Monoclinic La2CrFeO6 from first principles

The starting structure is Materials Project mp-1223369.

Method
VASP relaxed the atoms and the lattice in PBE+U, with PBE PAW potentials (O, Cr_pv, Fe_pv, La), a 520 eV cutoff, Gaussian smearing of 0.05 eV, U = 3.7 eV on Cr d, U = 5.3 eV on Fe d and 5×4×5 k-points along the computed cell's own vectors. r2SCAN was run once at that geometry, with no U, from the same starting spins. Its potential for Cr has the 3p shell in the core. The spins are collinear and spin–orbit coupling is left out, so no moment has an orbital part. An atom's moment is the part within a sphere round it, so the atoms' moments needn't add up to the cell's. In a test, such moments on V to Ni lay typically 0.2 to 0.4 μB from measured ordered moments. In a test, a search of spin orders like the one below ended with antiparallel spins for three in four known antiferromagnets, and with parallel ones for seven in eight ferromagnets.

Computing times, on virtual CPUs of a shared server
Method | k-points | Work | Runs | Total CPU time
PBE+U (VASP) | 5×4×5 | 1 cell of 20 atoms, relaxed | 4 | 5.9 h
r2SCAN (VASP) | 5×4×5 | 1 cell of 20 atoms, fixed geometry | 1 | 2.3 h
A total includes any relaxation, mostly from another method's geometry, and further runs for band edges, spin states, other properties or references, whose cells and meshes can differ.

The PBE+U formation energy is against the pure elements, each relaxed by the same method but with no U on Cr or Fe. It includes the fitted corrections of Wang et al. (2021) that the Materials Project uses: −0.687 eV for each O, −1.999 eV for each Cr and −2.256 eV for each Fe. In a test on known compounds, such values lay typically 0.05 eV per atom from measured enthalpies, and over 0.18 in one case of ten. It doesn't show whether the crystal is stable against other compounds.

Results
Net spin moment of the 20-atom cell: PBE+U gives 16.00 μB, r2SCAN gives 16.00 μB
Formation energy: PBE+U gives −3.026 eV/atom
Volume: PBE+U gives 12.41 Å³ per atom

In PBE+U the state given has parallel spins, and a gap at the computed k-points. Its spins started with sizes of 4 μB on Cr and 5 μB on Fe. The crystal was first relaxed from a start with parallel spins, and two other patterns of signs were then tried at that geometry. The first state is the one given. The nearest other had antiparallel spins that cancel, and lay within 1 meV per atom of Cr or Fe of it, above or below. So small a difference leaves the true order open. The relaxation kept the symmetry of the atoms and their starting spins. Any distortions of under 0.02 Å were then averaged out.

Structure
The crystal is monoclinic, P21/c (No. 14), with a = 5.577 Å, b = 5.631 Å, c = 9.675 Å, β = 125.2°. These and the sites are of the conventional cell, and the computed one has 20 atoms.

Element | Site | Position | Spin moment in PBE+U (μB) | Spin moment in r2SCAN (μB)
O | 4e | 0.1691, 0.5192, 0.2497 | 0.08 | 0.12
O | 4e | 0.3304, 0.7121, 0.0433 | 0.08 | 0.12
O | 4e | 0.2555, 0.2128, 0.0431 | 0.08 | 0.12
Cr | 2c | 0, 0, 1/2 | 2.99 | 2.95
Fe | 2b | 1/2, 0, 0 | 4.27 | 4.09
La | 4e | 0.7416, 0.4621, 1/4 | 0.01 | 0.01